Computed properties of MgCd3Se2Te2 (Cmmm)

The starting structure is that of CdTe (Fm-3m), with 1/4 of the Cd replaced by Mg and 1/2 of the Te replaced by Se in one ordered arrangement.

VASP relaxed the cell in r2SCAN, with PBE PAW potentials (Mg, Se, Cd, Te), a 450 eV cutoff, Gaussian smearing of 0.1 eV. A copy was also relaxed with PBEsol (VASP), the machine-learned potential MACE-MPA-0 and LDA (GPAW).

Computing times, on virtual CPUs of a shared Intel Xeon server
Method | k-points | One run
r2SCAN (VASP) | 6×6×9 | not given
PBEsol (VASP) | 6×6×9 | not given
LDA (GPAW) | 6×6×9 | 2.6 min on 4 CPUs
SCAN (VASP) | 6×6×9 | not given
HSE06 (VASP) | 3×3×5 | not given
MACE-MPA-0 | n/a | under 1 s on 1 CPU
One run is the wall time to compute the 8-atom cell from scratch, at fixed geometry with those k-points, plus any analysis of its bands, orbitals and charges, which differs between methods.

A machine-learned potential finds that this structure, once disturbed, distorts and gains at least 52 meV per atom. Optical values are for the mean permittivity over polarisations, from direct transitions, broadened by 0.1 eV or more, and lack excitons, local fields and phonons. They have a k-mesh of their own (10×10×14), which can leave them a few per cent off. Free electrons have Gaussian fillings of 0.2 eV here, and an assumed damping of 0.1 eV. In tests on transparent crystals, the index at 589 nm was typically 11% too high in PBEsol and 6% too high in r2SCAN. In tests on known metals, the reflectance of orange or red light was typically 5 points off, but up to 30 in coloured ones such as copper and gold. In tests on known crystals, the index and extinction at 193 nm were typically 0.1 off, and at times 0.6.

The crystal is orthorhombic (Cmmm). Its primitive cell in POSCAR format:
MgCd3Se2Te2
1.0
4.1488 -5.8553 0
4.1488 5.8553 0
0 0 4.1594
Mg Se Cd Te
1 2 3 2
Direct
0 0 0.5
0.2362 0.7638 0.5
0.7638 0.2362 0.5
0 0.5 0
0.5 0 0
0.5 0.5 0.5
0.2523 0.2523 0
0.7477 0.7477 0

Mg has 2 Se at 2.77 and 4 Te at 2.95 Å.

Property | r2SCAN | PBEsol | MACE-MPA-0 | LDA
Formation energy (eV/atom) | −0.640 | −0.477 | −0.506 | −0.472
Volume per atom (Å³) | 25.26 | 24.51 | 25.95 | 23.54
Reflectance at 589 nm (%) | 34.1 | 38.4 | n/a | n/a
Refractive index at 589 nm | 3.79 | 4.15 | n/a | n/a
Extinction coefficient at 193 nm | 1.86 | 1.85 | n/a | n/a
Highest TO phonon at Γ (cm⁻¹) | n/a | 222 | 179 | n/a

It has no band gap in r2SCAN.

At 0 K, PBEsol finds it unstable, with imaginary vibration at the zone centre (down to 54i cm⁻¹).